Magnetic moments of KAgMnO2 (Ama2)

The starting structure is that of KNaMnO2 (Cccm), with Na replaced by Ag.

VASP relaxed the atoms and the lattice in PBE+U, with PBE PAW potentials (O, K_sv, Mn_pv, Ag), a 520 eV cutoff, Gaussian smearing of 0.05 eV, U = 3.9 eV on Mn d and 3×3×3 k-points along the computed cell's own vectors. r2SCAN was run once at that geometry, with no U, from the same starting spins. The spins are collinear and spin–orbit coupling is left out, so no moment has an orbital part. An atom's moment is the part within a sphere round it, so the atoms' moments needn't add up to the cell's. In a test, such moments on V to Ni lay typically 0.2 to 0.4 μB from measured ordered moments. In a test, a search of spin orders like the one below ended with antiparallel spins for three in four known antiferromagnets, and with parallel ones for seven in eight ferromagnets.

Computing times, on virtual CPUs of a shared Intel Xeon server
Method | k-points | Work | Runs | Total CPU time
PBE+U (VASP) | 3×3×3 | 1 cell of 20 atoms, relaxed | 7 | 86 min
r2SCAN (VASP) | 3×3×3 | 1 cell of 20 atoms, fixed geometry | 1 | 32 min
A total includes any relaxation, mostly from another method's geometry, and further runs for band edges, spin states, other properties or references, whose cells and meshes can differ.

A machine-learned potential finds that the relaxed structure, once disturbed, distorts and gains about 55 meV per atom or more. The relaxed crystal lies within 0.1 Å of the higher symmetry Cccm. In a test of crystals so near a higher symmetry, about one in twenty had stopped over 1 meV per atom short of its minimum. The PBE+U formation energy is against the pure elements, each relaxed by the same method but with no U on Mn. It includes the fitted corrections of Wang et al. (2021) that the Materials Project uses: −0.687 eV for each O and −1.668 eV for each Mn. In a test on known compounds, such values lay typically 0.05 eV per atom from measured enthalpies, and over 0.18 in one case of ten. It doesn't show whether the crystal is stable against other compounds.

The crystal is orthorhombic (Ama2). Its 20-atom cell in JSON:
{"lattice_angstrom": [[4.7483, -5.0807, 0.0], [4.7483, 5.0807, 0.0], [0.0, 0.0, 7.0184]], "species": ["O", "O", "O", "O", "O", "O", "O", "O", "K", "K", "K", "K", "Mn", "Mn", "Mn", "Mn", "Ag", "Ag", "Ag", "Ag"], "fractional": [[0.2185, 0.7813, 0.2501], [0.2185, 0.7813, 0.7499], [0.7813, 0.2185, 0.7501], [0.7813, 0.2185, 0.2499], [0.6262, 0.8115, 0.0], [0.3737, 0.1881, 0.0], [0.8115, 0.6262, 0.5], [0.1881, 0.3737, 0.5], [0.5, 0.9991, 0.5], [0.9991, 0.5, 0.0], [0.5003, 0.5003, 0.75], [0.5003, 0.5003, 0.25], [0.3319, 0.8793, 0.0], [0.8793, 0.3319, 0.5], [0.6676, 0.1201, 0.0], [0.1201, 0.6676, 0.5], [0.8534, 0.8534, 0.75], [0.1478, 0.1478, 0.75], [0.8534, 0.8534, 0.25], [0.1478, 0.1478, 0.25]]}

Spin moments in μB, in the same order of atoms:
PBE+U: 0.00 0.00 0.00 0.00 −0.03 0.03 −0.03 0.03 0.00 0.00 0.00 0.00 4.46 4.46 −4.46 −4.46 0.01 −0.01 0.01 −0.01
r2SCAN: 0.00 0.00 0.00 0.00 −0.04 0.04 −0.04 0.04 0.00 0.00 0.00 0.00 4.28 4.28 −4.28 −4.28 0.01 −0.01 0.01 −0.01

Net spin moment of the 20-atom cell: PBE+U gives 0.00 μB, r2SCAN gives 0.00 μB
Formation energy: PBE+U gives −1.262 eV/atom
Volume: PBE+U gives 16.93 Å³ per atom

In PBE+U the state given has antiparallel spins that cancel, and a gap at the computed k-points. Its spins started with sizes of 5 μB on Mn. The crystal was first relaxed from a start with parallel spins, and two other patterns of signs were then tried at that geometry. The lower lay 67 meV per atom of Mn below the first state, so it was relaxed in its turn and is the one given. The first had parallel spins, with a net moment of 19.93 μB for this cell. An order that wasn't tried may lie lower. The relaxation kept the symmetry of the atoms and their starting spins. Any distortions of under 0.02 Å were then averaged out. The crystal started in the space group Cccm and ended in Ama2. That change may belong to this one state at 0 K, and need not be seen in a sample.